Computed properties of Ba2AgMg4Al3 (P-4m2)

This crystal was modelled from Ba2AgIn4Al3 (P-4m2) by replacing In by Mg.

Method
We optimised the atoms and lattice with plane-wave r2SCAN in our DFT code, keeping the symmetry. For comparison we relaxed it with the hybrid HSE06 (our DFT code) and PBEsol (our DFT code).

Computing times, on virtual CPUs of a shared AMD EPYC server
Method | k-points | One run
r2SCAN (our DFT code) | 6×6×3 | 63 s on 1 CPU
r2SCAN (VASP) | 6×6×3 | not given
PBEsol (our DFT code) | 6×6×3 | 34 s on 1 CPU
HSE06 (our DFT code) | 6×6×3 | 71 s on 4 CPUs
HSEsol (our DFT code) | 6×6×3 | 69 s on 4 CPUs
One run is the wall time to compute the 10-atom cell from scratch, at fixed geometry with those k-points, plus any analysis of its bands, orbitals and charges, which differs between methods.

A machine-learned potential finds that this structure, once disturbed, distorts and gains at least 21 meV per atom. HSE06 tends to make a metal's bands too wide and its moments too large, so a GGA is often nearer to measurement. The density of states is a broadened average over interpolated bands, and can be 20% or more from the value at the Fermi level itself.

Properties
Formation energy (eV/atom): r2SCAN gives −0.107, HSE06 gives −0.110, PBEsol gives −0.085
Volume per atom (Å³): r2SCAN gives 27.60, HSE06 gives 27.66, PBEsol gives 26.66
Density of states at E_F (states/eV per atom): r2SCAN gives 0.53, HSE06 gives 0.47, PBEsol gives 0.63
Highest phonon at Γ (cm⁻¹): HSE06 gives 279, PBEsol gives 289

It has no band gap in r2SCAN. It has none in HSE06 or HSEsol either.

Stability
At 0 K, PBEsol finds it unstable, with imaginary vibration at the zone centre (down to 54i cm⁻¹).

Structure
data_Ba2AgMg4Al3
_symmetry_space_group_name_H-M 'P-4m2'
_symmetry_Int_Tables_number 115
_cell_length_a 4.929
_cell_length_b 4.929
_cell_length_c 11.357
_cell_angle_alpha 90
_cell_angle_beta 90
_cell_angle_gamma 90
loop_
_atom_site_label
_atom_site_fract_x
_atom_site_fract_y
_atom_site_fract_z
Al1 0.5 0.5 0
Al2 0.5 0 0.3659
Ag1 0 0 0
Mg1 0.5 0.5 0.5
Mg2 0 0 0.5
Mg3 0.5 0 0.1168
Ba1 0 0.5 0.2457